Relaxed structures: CdZnTiSe4

Biaxial strain was applied to CdZnTiSe4 in the (001) plane. Positive strain is tensile. The atoms and the rest of the lattice relaxed, so that the only stress is the imposed one.

CdZnTiSe4 (I-4), -3% biaxial strain in the (001) plane, relaxed in PBEsol (VASP):
{"group": "I-4", "cell": {"a": 5.401, "c": 11.806}, "sites": [["Cd", "2d", 0, 0.5, 0.75], ["Se", "8g", 0.213, 0.722, 0.376], ["Ti", "2b", 0, 0, 0.5], ["Zn", "2a", 0, 0, 0]]}

CdZnTiSe4 (I-4), -1.5% biaxial strain in the (001) plane, relaxed in PBEsol (VASP):
{"group": "I-4", "cell": {"a": 5.484, "c": 11.578}, "sites": [["Cd", "2d", 0, 0.5, 0.75], ["Se", "8g", 0.2138, 0.7233, 0.3761], ["Ti", "2b", 0, 0, 0.5], ["Zn", "2a", 0, 0, 0]]}

CdZnTiSe4 (I-4), +1.5% biaxial strain in the (001) plane, relaxed in PBEsol (VASP):
{"group": "I-4", "cell": {"a": 5.651, "c": 11.151}, "sites": [["Cd", "2d", 0, 0.5, 0.75], ["Se", "8g", 0.2162, 0.7268, 0.3767], ["Ti", "2b", 0, 0, 0.5], ["Zn", "2a", 0, 0, 0]]}

CdZnTiSe4 (I-4), +3% biaxial strain in the (001) plane, relaxed in PBEsol (VASP):
{"group": "I-4", "cell": {"a": 5.735, "c": 10.949}, "sites": [["Cd", "2d", 0, 0.5, 0.75], ["Se", "8g", 0.2179, 0.729, 0.3771], ["Ti", "2b", 0, 0, 0.5], ["Zn", "2a", 0, 0, 0]]}

CdZnTiSe4 (I-4), +3% biaxial strain in the (001) plane, other dimensions held, relaxed in PBEsol (VASP):
{"group": "I-4", "cell": {"a": 5.735, "c": 11.359}, "sites": [["Cd", "2d", 0, 0.5, 0.75], ["Se", "8g", 0.2227, 0.7344, 0.38], ["Ti", "2b", 0, 0, 0.5], ["Zn", "2a", 0, 0, 0]]}
